Orthorhombic CuSbTe2 from first principles

This crystal was modelled from CuSbS2 (Pnma) by replacing S by Te.

We optimised the atoms and lattice with plane-wave PBE+D3(BJ) in Quantum ESPRESSO, keeping the symmetry. We then ran the hybrid B3LYP (VASP) and LDA+U (VASP; U = 5.2 eV on Cu d) on the result.

Computing times, on virtual CPUs of a shared server
Method | k-points | One run
PBE+D3(BJ) (Quantum ESPRESSO) | 4×6×2 | 3.5 min on 16 CPUs
LDA+U (VASP) | 4×6×2 | not given
r2SCAN (VASP) | 4×6×2 | not given
B3LYP (VASP) | 2×3×1 | not given
One run is the wall time to compute the 16-atom cell from scratch, at fixed geometry with those k-points, plus any analysis of its bands, orbitals and charges, which differs between methods.

The B3LYP k-mesh misses a band edge, which was reached by a step of 0.44 eV along the PBE+D3(BJ) bands. Spin-orbit coupling is left out of the properties listed below, though the crystal holds Te. In LDA+U, the conduction edge lies off the points of symmetry and was only roughly located, which at times puts the electron mass 10% or more off. In LDA+U, the valence edge lies off the points of symmetry and was only roughly located, which at times puts the hole mass 10% or more off.

data_CuSbTe2
_symmetry_space_group_name_H-M 'Pnma'
_symmetry_Int_Tables_number 62
_cell_length_a 6.759
_cell_length_b 4.261
_cell_length_c 15.528
_cell_angle_alpha 90
_cell_angle_beta 90
_cell_angle_gamma 90
loop_
_atom_site_label
_atom_site_fract_x
_atom_site_fract_y
_atom_site_fract_z
Te1 0.1186 0.25 0.5971
Te2 0.3883 0.25 0.3286
Cu1 0.2649 0.25 0.1727
Sb1 0.2135 0.25 0.952

Cu has 4 Te at 2.55 to 2.56 Å; Sb has 5 Te at 2.84 to 3.30 Å.

Property | Method and value
Band gap (eV) | PBE+D3(BJ) gives 0.22, B3LYP gives 1.05, LDA+U gives 0.30
Formation energy (eV/atom) | PBE+D3(BJ) gives 0.006
Volume per atom (Å³) | PBE+D3(BJ) gives 27.95
Harmonic-mean electron mass (m_e) | LDA+U gives 0.322
Harmonic-mean hole mass (m_e) | LDA+U gives 0.49

Local-orbital PBE+D3(BJ) in the program CP2K has no result, as its relaxation didn't settle in 14 steps.

At 0 K, the machine-learned potential PET-OMAD-S+D3(BJ) finds no imaginary vibration in a supercell of 64 atoms.